Crystal record: HfRuIrAl (F-43m)

The starting structure is a calculated one from the Alexandria database (agm001312164).

The geometry is from r2SCAN (VASP, 450 eV cutoff) under symmetry constraints. Single-point runs followed with the hybrid HSE06 (VASP) and RPA@r2SCAN (VASP). Values from PBEsol (Quantum ESPRESSO) follow a separate relaxation.

Computing times, on virtual CPUs of a shared Intel Xeon server
Method | k-points | One run
r2SCAN (VASP) | 10×10×10 | not given
r2SCAN (GPAW) | 10×10×10 | 2.6 min on 2 CPUs
PBEsol (Quantum ESPRESSO) | 10×10×10 | not given
mBEEF (VASP) | 10×10×10 | not given
r2SCAN+rVV10 (VASP) | 10×10×10 | not given
HSE06 (VASP) | 10×10×10 | not given
HSE03 (VASP) | 6×6×6 | not given
RPA@r2SCAN (VASP) | n/a | not given
PBEsol+DMFT (w2dynamics) | 16×16×16 | not given
One run is the wall time to compute the 4-atom cell from scratch, at fixed geometry with those k-points, plus any analysis of its bands, orbitals and charges, which differs between methods. HSE06 (VASP) takes its exact exchange from every second k-point along each axis. The RPA's time for a cell covers about twenty starts of its program, on the primitive cell and several k-meshes, which count as one run. DMFT's k-points and times are for primitive cells, which can have fewer atoms, and one run covers its bands and all the iterations of its loop.

Spin-orbit coupling is left out of the properties listed below, though the crystal holds Ir. The RPA's numerical error is about 5 meV per atom in a crystal with a clear gap and 15 in one without, or at times three times that, so it doesn't resolve smaller differences.

Property | Method and value
Band gap (eV) | r2SCAN gives 0.17, HSE06 gives 0.63, PBEsol gives 0.00
Formation energy (eV/atom) | r2SCAN gives −1.082, PBEsol gives −0.932, RPA@r2SCAN gives −0.997
Volume per atom (Å³) | r2SCAN gives 15.20, PBEsol gives 15.03

Dynamical mean-field theory (PBEsol+DMFT in w2dynamics; U = 4.7 eV and J = 0.62 eV on Ru d) describes the paramagnet at 600 K. Such results depend on U and J. The paramagnet is a semimetal, or has a gap too narrow to survive at this temperature. It has no large unscreened d moment.

At 0 K, the machine-learned potential PET-OMAD-S finds no imaginary vibration in a supercell of 32 atoms.

The crystal is cubic (F-43m). Its primitive cell in POSCAR format:
HfRuIrAl
1.0
0 3.121 3.121
3.121 0 3.121
3.121 3.121 0
Al Ru Hf Ir
1 1 1 1
Direct
0.5 0.5 0.5
0.75 0.75 0.75
0 0 0
0.25 0.25 0.25